Computed properties of Mg5S3SeTe (R3m)

This crystal was modelled from Cd5S3SeTe (R3m; itself made from CdS by substitution) by replacing Cd by Mg.

Method
The geometry is from PBEsol (VASP, 450 eV cutoff) under symmetry constraints. Values from the machine-learned potential PET-OMat-S follow a separate relaxation.

Computing times, on virtual CPUs of a shared server
Method | k-points | One run
PBEsol (VASP) | 8×8×8 | 4.7 min on 1 CPU
PET-OMat-S | n/a | under 1 s on 1 CPU
One run is the wall time to compute the 10-atom cell from scratch, at fixed geometry with those k-points, plus any analysis of its bands, orbitals and charges, which differs between methods.

Spin-orbit coupling is left out of the properties listed below, though the crystal holds Te. The formation energy's elemental references include the S8 molecule.

Structure
The crystal is trigonal (R3m). Its primitive cell in extended XYZ format, in Å:
10
Lattice="-4.1351 0 0 2.0676 -3.5811 0 2.0676 1.1937 16.9947" pbc="T T T"
S 0 -2.387 14.484
S 2.068 -1.194 11.309
S -2.068 -1.194 0.661
Se 0 -2.387 4.007
Mg 0 -2.387 16.929
Mg 2.068 -1.194 13.755
Mg 0 0 10.586
Mg 0 -2.387 6.574
Mg -2.068 -1.194 3.107
Te 0 0 7.812

Stability
At 0 K, PET-OMat-S finds no imaginary vibration in a supercell of 40 atoms.

Properties
Property | Method and value
Band gap (eV) | PBEsol gives 1.11
Formation energy (eV/atom) | PBEsol gives −1.218, PET-OMat-S gives −1.239
Volume per atom (Å³) | PBEsol gives 25.17, PET-OMat-S gives 25.89
Bulk modulus (GPa) | PET-OMat-S gives 47
Harmonic-mean electron mass (m_e) | PBEsol gives 0.220
Harmonic-mean hole mass (m_e) | PBEsol gives 0.45

In PBEsol the gap is direct; the valence edge is mainly Te p; the conduction edge is mainly S s and Mg s.